Relaxed structures: ScZrNi4Ga2

In ScZrNi4Ga2, a fraction x of the Zr atoms was replaced by Ta. Every composition used one cell of 16 atoms with 2 of these sites, and the atoms and the lattice relaxed.

ScZrNi4Ga2 (Amm2), relaxed in r2SCAN:
{"group": "Amm2", "cell": {"a": 8.057, "b": 4.05, "c": 7.019}, "sites": [["Ga", "4c", 0.245, 0, 0.6667], ["Ni", "4c", 0.1699, 0, 0.3333], ["Ni", "4c", 0.335, 0, 0.0001], ["Sc", "2a", 0, 0, 0], ["Zr", "2b", 0.5, 0, 0.3333]]}

ScZrNi4Ga2 (Amm2), relaxed in PBEsol:
{"group": "Amm2", "cell": {"a": 7.964, "b": 4.04, "c": 7.002}, "sites": [["Ga", "4c", 0.2457, 0, 0.6667], ["Ni", "4c", 0.1682, 0, 0.3333], ["Ni", "4c", 0.3353, 0, 0.0001], ["Sc", "2a", 0, 0, 0], ["Zr", "2b", 0.5, 0, 0.3333]]}

ScZrNi4Ga2 (Amm2), relaxed in HSE06:
{"group": "Amm2", "cell": {"a": 8.045, "b": 4.059, "c": 7.036}, "sites": [["Ga", "4c", 0.2455, 0, 0.6667], ["Ni", "4c", 0.1717, 0, 0.3332], ["Ni", "4c", 0.3345, 0, 0.0001], ["Sc", "2a", 0, 0, 0.9999], ["Zr", "2b", 0.5, 0, 0.3334]]}

Sc2ZrTaNi8Ga4 (Imm2), relaxed in PBEsol:
{"group": "Imm2", "cell": {"a": 4.027, "b": 15.761, "c": 6.972}, "sites": [["Ga", "4d", 0, 0.1271, 0.6658], ["Ga", "4d", 0, 0.3742, 0.6674], ["Ni", "4d", 0, 0.0787, 0.9933], ["Ni", "4d", 0, 0.1659, 0.3326], ["Ni", "4d", 0, 0.3374, 0.3342], ["Ni", "4d", 0, 0.4199, 0.0068], ["Sc", "4d", 0, 0.2497, 0.9998], ["Ta", "2b", 0, 0.5, 0.3342], ["Zr", "2a", 0, 0, 0.3327]]}

Sc2ZrTaNi8Ga4 (Imm2), relaxed in HSE06:
{"group": "Imm2", "cell": {"a": 4.041, "b": 15.922, "c": 6.998}, "sites": [["Ga", "4d", 0, 0.1266, 0.3339], ["Ga", "4d", 0, 0.3741, 0.3327], ["Ni", "4d", 0, 0.0788, 0.0067], ["Ni", "4d", 0, 0.1643, 0.6674], ["Ni", "4d", 0, 0.339, 0.6657], ["Ni", "4d", 0, 0.4196, 0.9934], ["Sc", "4d", 0, 0.2498, 0.0003], ["Ta", "2b", 0, 0.5, 0.6657], ["Zr", "2a", 0, 0, 0.6673]]}

ScTaNi4Ga2 (Amm2), relaxed in r2SCAN:
{"group": "Amm2", "cell": {"a": 7.89, "b": 4.015, "c": 6.954}, "sites": [["Ga", "4c", 0.2505, 0, 0.6667], ["Ni", "4c", 0.1764, 0, 0.3333], ["Ni", "4c", 0.3453, 0, 0], ["Sc", "2a", 0, 0, 0.9999], ["Ta", "2b", 0.5, 0, 0.3334]]}

ScTaNi4Ga2 (Amm2), relaxed in PBEsol:
{"group": "Amm2", "cell": {"a": 7.817, "b": 4.007, "c": 6.941}, "sites": [["Ga", "4c", 0.2508, 0, 0.6667], ["Ni", "4c", 0.1744, 0, 0.3334], ["Ni", "4c", 0.3447, 0, 0], ["Sc", "2a", 0, 0, 0.9999], ["Ta", "2b", 0.5, 0, 0.3334]]}

ScTaNi4Ga2 (Amm2), relaxed in HSE06:
{"group": "Amm2", "cell": {"a": 7.889, "b": 4.02, "c": 6.964}, "sites": [["Ga", "4c", 0.2518, 0, 0.6667], ["Ni", "4c", 0.1774, 0, 0.3334], ["Ni", "4c", 0.3446, 0, 0.9999], ["Sc", "2a", 0, 0, 0.9998], ["Ta", "2b", 0.5, 0, 0.3334]]}
